Relaxed structures: Ga3AlN2As2

In Ga3AlN2As2, every As atom was replaced by P or Sb. Each began in the structure of Ga3AlN2As2, and the atoms and the lattice relaxed within its symmetry.

Ga3AlN2As2 (Cmm2), relaxed in HSE06 (our DFT code):
{"group": "Cmm2", "cell": {"a": 7.152, "b": 7.208, "c": 5.047}, "sites": [["Al", "2b", 0, 0.5, 0.4318], ["As", "4e", 0, 0.2555, 0.7479], ["Ga", "2a", 0, 0, 0.4538], ["Ga", "4c", 0.25, 0.25, 0.0533], ["N", "4d", 0.2448, 0.5, 0.256]]}

Ga3AlN2P2 (Cmm2), relaxed in HSE06 (our DFT code):
{"group": "Cmm2", "cell": {"a": 7.016, "b": 7.055, "c": 4.945}, "sites": [["Al", "2b", 0, 0.5, 0.4424], ["Ga", "2a", 0, 0, 0.4612], ["Ga", "4c", 0.25, 0.25, 0.0439], ["N", "4d", 0.2453, 0.5, 0.2557], ["P", "4e", 0, 0.2542, 0.7485]]}

Ga3AlN2Sb2 (Cmm2), unstable to distortion according to a learned potential, relaxed in r2SCAN (our DFT code):
{"group": "Cmm2", "cell": {"a": 6.573, "b": 8.002, "c": 5.643}, "sites": [["Al", "2b", 0, 0.5, 0.4101], ["Ga", "2a", 0, 0, 0.4338], ["Ga", "4c", 0.25, 0.25, 0.1111], ["N", "4d", 0.2478, 0.5, 0.2427], ["Sb", "4e", 0, 0.2542, 0.7243]]}

Ga3AlN2Sb2 (Cmm2), unstable to distortion according to a learned potential, relaxed in PBEsol (our DFT code):
{"group": "Cmm2", "cell": {"a": 6.367, "b": 8.056, "c": 5.747}, "sites": [["Al", "2b", 0, 0.5, 0.4081], ["Ga", "2a", 0, 0, 0.432], ["Ga", "4c", 0.25, 0.25, 0.1254], ["N", "4d", 0.2491, 0.5, 0.236], ["Sb", "4e", 0, 0.2542, 0.7185]]}

Ga3AlN2Sb2 (Cmm2), unstable to distortion according to a learned potential, relaxed in LDA (VASP):
{"group": "Cmm2", "cell": {"a": 6.488, "b": 7.884, "c": 5.614}, "sites": [["Al", "2b", 0, 0.5, 0.4083], ["Ga", "2a", 0, 0, 0.4325], ["Ga", "4c", 0.25, 0.25, 0.1139], ["N", "4d", 0.2491, 0.5, 0.24], ["Sb", "4e", 0, 0.2543, 0.7256]]}

Ga3AlN2Sb2 (Cmm2), unstable to distortion according to a learned potential, relaxed in HSE06 (our DFT code):
{"group": "Cmm2", "cell": {"a": 6.556, "b": 8.012, "c": 5.631}, "sites": [["Al", "2b", 0, 0.5, 0.4103], ["Ga", "2a", 0, 0, 0.4334], ["Ga", "4c", 0.25, 0.25, 0.1128], ["N", "4d", 0.2476, 0.5, 0.242], ["Sb", "4e", 0, 0.2542, 0.7233]]}

Ga3AlN2Sb2 (Cmm2), held on the lattice of Ga3AlN2As2, relaxed in r2SCAN (our DFT code):
{"group": "Cmm2", "cell": {"a": 7.141, "b": 7.207, "c": 5.05}, "sites": [["Al", "2b", 0, 0.5, 0.3898], ["Ga", "2a", 0, 0, 0.4251], ["Ga", "4c", 0.25, 0.25, 0.0881], ["N", "4d", 0.248, 0.5, 0.2569], ["Sb", "4e", 0, 0.2595, 0.7476]]}

Ga3AlN2Sb2 (Cmm2), held on the lattice of Ga3AlN2As2, relaxed in PBEsol (our DFT code):
{"group": "Cmm2", "cell": {"a": 7.107, "b": 7.182, "c": 5.074}, "sites": [["Al", "2b", 0, 0.5, 0.3767], ["Ga", "2a", 0, 0, 0.4299], ["Ga", "4c", 0.25, 0.25, 0.0923], ["N", "4d", 0.2482, 0, 0.2572], ["Sb", "4e", 0, 0.265, 0.7472]]}

Ga3AlN2Sb2 (Cmm2), held on the lattice of Ga3AlN2As2, relaxed in LDA (VASP):
{"group": "Cmm2", "cell": {"a": 7.063, "b": 7.113, "c": 5.037}, "sites": [["Al", "2b", 0, 0.5, 0.3744], ["Ga", "2a", 0, 0, 0.43], ["Ga", "4c", 0.25, 0.25, 0.092], ["N", "4d", 0.2472, 0, 0.2576], ["Sb", "4e", 0, 0.2654, 0.7482]]}

Ga3AlN2Sb2 (Cmm2), held on the lattice of Ga3AlN2As2, relaxed in HSE06 (our DFT code):
{"group": "Cmm2", "cell": {"a": 7.152, "b": 7.208, "c": 5.047}, "sites": [["Al", "2b", 0, 0.5, 0.391], ["Ga", "2a", 0, 0, 0.4255], ["Ga", "4c", 0.25, 0.25, 0.0873], ["N", "4d", 0.2477, 0.5, 0.2569], ["Sb", "4e", 0, 0.2596, 0.7476]]}
